Relaxed structures: Cr2S3

In Cr2S3, every S atom was replaced by Se or Te. Each began in the structure of Cr2S3, and the atoms and the lattice relaxed within its symmetry.

Cr2Te3 (R-3), spin-polarized, relaxed in LDA:
{"group": "R-3", "cell": {"a": 6.643, "c": 17.177}, "sites": [["Cr", "3a", 0, 0, 0], ["Cr", "3b", 0, 0, 0.5], ["Cr", "6c", 0, 0, 0.3375], ["Te", "18f", 0.003, 0.3431, 0.4183]]}
